Computed properties of CoPtCu2 (I4/mmm)

The starting structure is that of Cu (Fm-3m), with 1/4 of the Cu replaced by Co and 1/4 of the Cu replaced by Pt in one ordered arrangement.

How was it computed?
r2SCAN: meta-GGA DFT (VASP), gave the structure
PBEsol: plane-wave DFT (GPAW), relaxed for itself
PBEsol+SOC: plane-wave DFT (VASP), at the r2SCAN geometry

Computing times, on virtual CPUs of a shared Intel Xeon server
Method | k-points | One run
r2SCAN (VASP) | 13×13×13 | not given
r2SCAN (GPAW) | 13×13×13 | 14 min on 8 CPUs
PBEsol (GPAW) | 13×13×13 | 4.7 min on 8 CPUs
PBEsol+SOC (VASP) | 13×13×13 | not given
MS-B86bl (VASP) | 13×13×13 | not given
PBEsol+DMFT (w2dynamics) | 10×10×10 | not given
One run is the wall time to compute the 4-atom cell from scratch, at fixed geometry with those k-points, plus any analysis of its bands, orbitals and charges, which differs between methods. DMFT's k-points and times are for primitive cells, which can have fewer atoms, and one run covers its bands and all the iterations of its loop.

r2SCAN tends to overstate a metal's moments. The Fermi velocity is from interpolated bands, which at times puts it 10 to 20% too low. The density of states is a broadened average over interpolated bands, and can be 20% or more from the value at the Fermi level itself. Bulk CoPtCu2 was computed with parallel spins. At its relaxed geometry under PBEsol, the lower of two antiparallel starts ends about 30 meV per magnetic atom higher, and no other order was tried. That test may not hold for r2SCAN, which finds much larger moments.

Where are the atoms?
The crystal is tetragonal (I4/mmm). Its primitive cell in POSCAR format:
CoPtCu2
1.0
-1.8236 1.8236 3.7961
1.8236 -1.8236 3.7961
1.8236 1.8236 -3.7961
Co Cu Pt
1 2 1
Direct
0.5 0.5 0
0.25 0.75 0.5
0.75 0.25 0.5
0 0 0

What does the calculation predict?
Formation energy (eV/atom): r2SCAN gives −0.027, PBEsol gives 0.051
Spin moment per atom (μB): r2SCAN gives 0.60, PBEsol gives 0.53, PBEsol+SOC gives 0.52
Volume per atom (Å³): r2SCAN gives 12.62, PBEsol gives 12.27
Density of states at E_F (states/eV per atom): r2SCAN gives 0.55, PBEsol gives 1.38, PBEsol+SOC gives 1.42
Mean Fermi velocity (10⁵ m/s): r2SCAN gives 4.7, PBEsol gives 2.3

It has no band gap in r2SCAN. Dynamical mean-field theory (PBEsol+DMFT in w2dynamics; U = 7.3 eV and J = 0.88 eV on Co d) describes the paramagnet at 600 K. Such results depend on U and J. The paramagnet is a bad metal, in which d electrons of Co scatter too strongly to form quasiparticles, so it has no mass enhancement. It has unscreened d moments of up to 1.7 μB.

What is known of its stability?
At 0 K, the machine-learned potential PET-OMat-S finds no imaginary vibration in a supercell of 32 atoms.